Relaxed structures: In3GaTe4

In In3GaTe4, every Te atom was replaced by P, S or Se. Each began in the structure of In3GaTe4, and the atoms and the lattice relaxed within its symmetry.

In3GaTe4 (I-42m), relaxed in PBEsol (SIESTA):
{"group": "I-42m", "cell": {"a": 8.273, "c": 6.954}, "sites": [["Ga", "2a", 0, 0, 0], ["In", "2b", 0, 0, 0.5], ["In", "4c", 0, 0.5, 0], ["Te", "8i", 0.1836, 0.1836, 0.2334]]}

In3GaP4 (I-43m), unstable to distortion according to a learned potential, relaxed in LDA (our DFT code):
{"group": "I-43m", "cell": {"a": 6.706}, "sites": [["Ga", "2a", 0, 0, 0], ["In", "6b", 0, 0, 0.5], ["P", "8c", 0.2026, 0.2026, 0.2026]]}

In3GaS4 (I-42m), unstable to distortion according to a learned potential, relaxed in LDA (our DFT code):
{"group": "I-42m", "cell": {"a": 7.556, "c": 6.249}, "sites": [["Ga", "2a", 0, 0, 0], ["In", "2b", 0, 0, 0.5], ["In", "4c", 0, 0.5, 0], ["S", "8i", 0.1675, 0.1675, 0.2284]]}

In3GaSe4 (I-42m), unstable to distortion according to a learned potential, relaxed in LDA (our DFT code):
{"group": "I-42m", "cell": {"a": 7.803, "c": 6.442}, "sites": [["Ga", "2a", 0, 0, 0], ["In", "2b", 0, 0, 0.5], ["In", "4c", 0, 0.5, 0], ["Se", "8i", 0.1738, 0.1738, 0.2303]]}

In3GaSe4 (I-42m), unstable to distortion according to a learned potential, relaxed in PBEsol (SIESTA):
{"group": "I-42m", "cell": {"a": 7.947, "c": 6.576}, "sites": [["Ga", "2a", 0, 0, 0], ["In", "2b", 0, 0, 0.5], ["In", "4c", 0, 0.5, 0], ["Se", "8i", 0.1733, 0.1733, 0.2308]]}

In3GaSe4 (I-42m), held on the lattice of In3GaTe4, relaxed in LDA (our DFT code):
{"group": "I-42m", "cell": {"a": 8.18, "c": 6.818}, "sites": [["Ga", "2a", 0, 0, 0], ["In", "2b", 0, 0, 0.5], ["In", "4c", 0, 0.5, 0], ["Se", "8i", 0.1625, 0.1625, 0.2302]]}

In3GaSe4 (I-42m), held on the lattice of In3GaTe4, relaxed in r2SCAN (our DFT code):
{"group": "I-42m", "cell": {"a": 8.566, "c": 7.013}, "sites": [["Ga", "2a", 0, 0, 0], ["In", "2b", 0, 0, 0.5], ["In", "4c", 0, 0.5, 0], ["Se", "8i", 0.1545, 0.1545, 0.2302]]}
